Relaxed structures: NbWGe2Si2

Films of NbWGe2Si2 with (100) faces were cut to different thicknesses. Each has the bulk's composition, and bare surfaces. Indices refer to the conventional cell of the ordered crystal (C2/m). The in-plane lattice was held at the bulk's, and all atoms relaxed.

The (100) surface of NbWGe2Si2 (C2/m), 4.1 Å film, relaxed in r2SCAN (VASP):
6
Lattice="3.297 0 0 0 6.6143 0 0 0 15.6997" pbc="T T F"
Ge 0 3.489 6.317
Si 0 6.574 6.846
Nb 1.648 1.675 7.85
W 1.648 4.982 7.85
Si 0 3.389 8.853
Ge 0 6.475 9.383

The (100) surface of NbWGe2Si2 (C2/m), 4.1 Å film, relaxed in PBEsol (GPAW):
6
Lattice="3.2812 0 0 0 6.5803 0 0 0 15.6997" pbc="T T F"
Ge 0 3.443 6.335
Si 0 6.538 6.806
Nb 1.641 1.666 7.85
W 1.641 4.956 7.85
Si 0 3.374 8.894
Ge 0 6.469 9.365

The (100) surface of NbWGe2Si2 (C2/m), 8.1 Å film, relaxed in r2SCAN (VASP):
12
Lattice="3.297 0 0 0 6.6143 0 0 0 19.7709" pbc="T T F"
Ge 0 3.477 6.501
Si 0 6.509 6.759
Nb 1.648 1.689 7.784
W 1.648 4.971 7.952
Si 0 3.38 9.175
Ge 0 6.606 9.263
Ge 1.648 1.725 10.508
Si 1.648 4.951 10.596
W 0 3.36 11.819
Nb 0 0.028 11.987
Si 1.648 1.822 13.012
Ge 1.648 4.854 13.27

The (100) surface of NbWGe2Si2 (C2/m), 8.1 Å film, relaxed in PBEsol (GPAW):
12
Lattice="3.2812 0 0 0 6.5803 0 0 0 19.7709" pbc="T T F"
Ge 0 3.444 6.501
Si 0 6.482 6.736
Nb 1.641 1.68 7.786
W 1.641 4.945 7.944
Si 0 3.357 9.176
Ge 0 6.578 9.256
Ge 1.641 1.71 10.515
Si 1.641 4.931 10.595
W 0 3.343 11.827
Nb 0 0.028 11.985
Si 1.641 1.806 13.035
Ge 1.641 4.844 13.27

The (100) surface of NbWGe2Si2 (C2/m), 12.2 Å film, relaxed in r2SCAN (VASP):
18
Lattice="3.297 0 0 0 6.6143 0 0 0 23.8421" pbc="T T F"
Ge 0 3.499 6.487
Si 0 6.491 6.748
Nb 1.648 1.702 7.765
W 1.648 4.958 7.972
Ge 0 0.005 9.235
Si 0 3.361 9.177
Ge 1.648 1.748 10.565
Si 1.648 4.925 10.599
Nb 0 0.042 11.921
W 0 3.349 11.921
Si 1.648 1.774 13.243
Ge 1.648 4.951 13.277
Ge 0 0.079 14.607
Si 0 3.338 14.665
W 1.648 1.741 15.87
Nb 1.648 4.996 16.077
Si 0 0.208 17.094
Ge 0 3.2 17.355

The (100) surface of NbWGe2Si2 (C2/m), 12.2 Å film, relaxed in PBEsol (GPAW):
18
Lattice="3.2812 0 0 0 6.5803 0 0 0 23.8421" pbc="T T F"
Ge 0 3.469 6.474
Si 0 6.468 6.727
Nb 1.641 1.693 7.764
W 1.641 4.933 7.962
Ge 0 0.011 9.232
Si 0 3.337 9.171
Ge 1.641 1.732 10.563
Si 1.641 4.902 10.59
Nb 0 0.042 11.921
W 0 3.332 11.921
Si 1.641 1.762 13.252
Ge 1.641 4.932 13.279
Ge 0 0.072 14.61
Si 0 3.326 14.671
W 1.641 1.731 15.88
Nb 1.641 4.971 16.078
Si 0 0.196 17.115
Ge 0 3.195 17.368

The (100) surface of NbWGe2Si2 (C2/m), 16.3 Å film, relaxed in r2SCAN (VASP):
24
Lattice="3.297 0 0 0 6.6143 0 0 0 27.9133" pbc="T T F"
Ge 0 3.496 6.492
Si 0 6.493 6.766
Nb 1.648 1.703 7.774
W 1.648 4.954 7.972
Ge 0 0.002 9.249
Si 0 3.359 9.187
Ge 1.648 1.743 10.567
Si 1.648 4.919 10.607
Nb 0 0.049 11.922
W 0 3.339 11.925
Si 1.648 1.754 13.256
Ge 1.648 4.955 13.262
Ge 0 0.111 14.652
Si 0 3.312 14.657
W 1.648 1.727 15.988
Nb 1.648 5.017 15.991
Si 0 0.146 17.307
Ge 0 3.323 17.346
Si 1.648 1.707 18.726
Ge 1.648 5.064 18.665
W 0 0.111 19.941
Nb 0 3.363 20.14
Si 1.648 5.187 21.148
Ge 1.648 1.57 21.421

The (100) surface of NbWGe2Si2 (C2/m), 16.3 Å film, relaxed in PBEsol (GPAW):
24
Lattice="3.2812 0 0 0 6.5803 0 0 0 27.9133" pbc="T T F"
Ge 0 3.46 6.482
Si 0 6.471 6.738
Nb 1.641 1.692 7.77
W 1.641 4.93 7.956
Ge 0 0.007 9.239
Si 0 3.338 9.177
Ge 1.641 1.729 10.562
Si 1.641 4.901 10.596
Nb 0 0.048 11.918
W 0 3.323 11.922
Si 1.641 1.742 13.257
Ge 1.641 4.937 13.264
Ge 0 0.102 14.649
Si 0 3.298 14.657
W 1.641 1.717 15.991
Nb 1.641 4.991 15.996
Si 0 0.139 17.317
Ge 0 3.31 17.351
Si 1.641 1.702 18.736
Ge 1.641 5.032 18.674
W 0 0.11 19.958
Nb 0 3.347 20.143
Si 1.641 5.149 21.176
Ge 1.641 1.58 21.431
